Relaxed structures: WO3

One point defect at a time was put into WO3: O vacancy (site 6 of 6); W vacancy (site 1 of 2). The perfect cell has 32 atoms. Its lattice was held, and the atoms relaxed.

A neutral O vacancy (site 6 of 6) in WO3 (P21/c), 32-atom cell, relaxed in PBE (VASP):
31
Lattice="0 -7.5527 0 -7.7371 0 -0.0123 0.0125 0 -7.8585" pbc="T T T"
O -0.049 -5.662 -7.821
O -3.621 -1.886 -7.767
W -4.031 -5.662 -6.099
W -7.569 -1.889 -6.093
O -5.883 -5.653 -5.911
O -2.011 -5.675 -5.896
O -3.861 -3.761 -5.897
O -0.137 -3.729 -5.893
O -5.749 -1.905 -5.905
O -3.885 -0.015 -5.898
O -0.114 -0.044 -5.894
W -0.187 -5.663 -5.705
W -3.905 -1.888 -5.728
O -3.924 -5.663 -3.967
O -7.684 -1.886 -4.008
O -3.621 -1.886 -3.958
O -0.077 -5.663 -3.916
W -4.024 -5.662 -2.171
W -7.533 -1.886 -2.189
O -5.837 -5.664 -1.997
O -7.701 -3.771 -1.986
O -3.839 -3.761 -1.959
O -5.705 -1.884 -1.987
O -7.704 -0.001 -1.986
O -3.836 -0.011 -1.959
O -1.97 -5.661 -1.945
O -1.828 -1.888 -1.95
W -0.156 -5.662 -1.763
W -3.634 -1.886 -1.752
O -3.952 -5.663 -0.031
O -7.704 -1.887 -0.025
